Crystal record: Hf2BC (Amm2)

This crystal was derived from TiB (Cmcm) by replacing 50% of the B by C in an ordered pattern, then replacing Ti by Hf.

We optimised the atoms and lattice with plane-wave r2SCAN in our DFT code, keeping the symmetry. We then ran RPA@r2SCAN (VASP) on the result. For comparison we relaxed it with the hybrid HSE06 (our DFT code) and PBEsol (our DFT code).

Computing times, on virtual CPUs of a shared AMD EPYC server
Method | k-points | One run
r2SCAN (our DFT code) | 12×11×11 | 77 s on 1 CPU
PBEsol (our DFT code) | 12×11×11 | 54 s on 1 CPU
r2SCAN+SOC (our DFT code) | 12×11×11 | 71 s on 2 CPUs
HSE06 (our DFT code) | 10×9×9 | 45 s on 4 CPUs
RPA@r2SCAN (VASP) | n/a | not given
One run is the wall time to compute the 4-atom cell from scratch, at fixed geometry with those k-points, plus any analysis of its bands, orbitals and charges, which differs between methods. The RPA's time for a cell covers about twenty starts of its program, on the primitive cell and several k-meshes, which count as one run.

The formation energy's elemental references include diamond-cubic C. The RPA's numerical error is about 5 meV per atom in a crystal with a clear gap and 15 in one without, or at times three times that, so it doesn't resolve smaller differences. The Fermi velocity is from interpolated bands, which at times puts it 10 to 20% too low. HSE06 tends to make a metal's bands too wide and its moments too large, so a GGA is often nearer to measurement. The density of states is a broadened average over interpolated bands, and can be 20% or more from the value at the Fermi level itself.

Property | r2SCAN | HSE06 | PBEsol | RPA@r2SCAN
Formation energy (eV/atom) | −0.534 | −0.508 | −0.541 | −0.482
Volume per atom (Å³) | 12.15 | 12.15 | 11.92 | n/a
Bulk modulus (GPa) | n/a | 217 | 220 | n/a
Density of states at E_F (states/eV per atom) | 0.28 | 0.23 | 0.33 | n/a
Shear modulus (GPa) | n/a | 169 | 162 | n/a
Debye temperature from elasticity (K) | n/a | 515 | 504 | n/a
Highest phonon at Γ (cm⁻¹) | 562 | 567 | 573 | n/a
Mean Fermi velocity (10⁵ m/s) | 5.9 | 6.8 | 5.1 | n/a

It has no band gap in r2SCAN, and the states at the Fermi level are mainly Hf d. It has none in HSE06 either.

At 0 K, r2SCAN finds no imaginary vibration at the zone centre.

The crystal is orthorhombic (Amm2). Its primitive cell in extended XYZ format, in Å:
4
Lattice="0 0 3.0864 -1.7193 -4.5774 0 1.7193 -4.5774 0" pbc="T T T"
C 0 -5.055 0.772
B 0 -4.108 2.315
Hf 0 -7.84 0.772
Hf 0 -1.307 2.315